Relaxed structures: InGaAlN3

In InGaAlN3, one In atom in 6 (site 1 of 2) was replaced by Cd or Hg. All runs used one cell of 36 atoms, in which the atoms and the lattice relaxed.

InGaAlN3 (P3m1), relaxed in PBEsol (Quantum ESPRESSO):
{"group": "P3m1", "cell": {"a": 3.266, "c": 16.054}, "sites": [["Al", "1a", 0, 0, 0.5031], ["Al", "1c", "2/3", "1/3", 0.3509], ["Ga", "1a", 0, 0, 0.8193], ["Ga", "1c", "2/3", "1/3", 0.6597], ["In", "1a", 0, 0, 0.1809], ["In", "1c", "2/3", "1/3", 0.9931], ["N", "1a", 0, 0, 0.3168], ["N", "1a", 0, 0, 0.6209], ["N", "1a", 0, 0, 0.9394], ["N", "1c", "2/3", "1/3", 0.1262], ["N", "1c", "2/3", "1/3", 0.4684], ["N", "1c", "2/3", "1/3", 0.7813]]}

Cd substituting for In (site 1 of 2) in InGaAlN3 (P3m1), 1 in 6, relaxed in PBEsol (Quantum ESPRESSO):
{"group": "P31m", "cell": {"a": 5.632, "c": 16.151}, "sites": [["Al", "1a", 0, 0, 0.4982], ["Al", "2b", "1/3", "2/3", 0.4962], ["Al", "3c", 0, 0.3323, 0.648], ["Cd", "1a", 0, 0, 0.8127], ["Ga", "1a", 0, 0, 0.1818], ["Ga", "2b", "1/3", "2/3", 0.1822], ["Ga", "3c", 0, 0.3327, 0.3412], ["In", "2b", "1/3", "2/3", 0.818], ["In", "3c", 0, 0.3337, 0.0062], ["N", "1a", 0, 0, 0.0619], ["N", "1a", 0, 0, 0.3801], ["N", "1a", 0, 0, 0.6762], ["N", "2b", "1/3", "2/3", 0.0625], ["N", "2b", "1/3", "2/3", 0.3789], ["N", "2b", "1/3", "2/3", 0.6833], ["N", "3c", 0, 0.3329, 0.2197], ["N", "3c", 0, 0.336, 0.5307], ["N", "3c", 0, 0.3387, 0.8764]]}

Hg substituting for In (site 1 of 2) in InGaAlN3 (P3m1), 1 in 6, relaxed in PBEsol (Quantum ESPRESSO):
{"group": "P31m", "cell": {"a": 5.63, "c": 16.199}, "sites": [["Al", "1a", 0, 0, 0.498], ["Al", "2b", "1/3", "2/3", 0.4956], ["Al", "3c", 0, 0.3349, 0.6473], ["Ga", "1a", 0, 0, 0.1823], ["Ga", "2b", "1/3", "2/3", 0.1826], ["Ga", "3c", 0, 0.3326, 0.341], ["Hg", "1a", 0, 0, 0.8083], ["In", "2b", "1/3", "2/3", 0.8183], ["In", "3c", 0, 0.3333, 0.0074], ["N", "1a", 0, 0, 0.0629], ["N", "1a", 0, 0, 0.3803], ["N", "1a", 0, 0, 0.6723], ["N", "2b", "1/3", "2/3", 0.0633], ["N", "2b", "1/3", "2/3", 0.3788], ["N", "2b", "1/3", "2/3", 0.6835], ["N", "3c", 0, 0.3329, 0.2201], ["N", "3c", 0, 0.3368, 0.5303], ["N", "3c", 0, 0.3403, 0.8778]]}
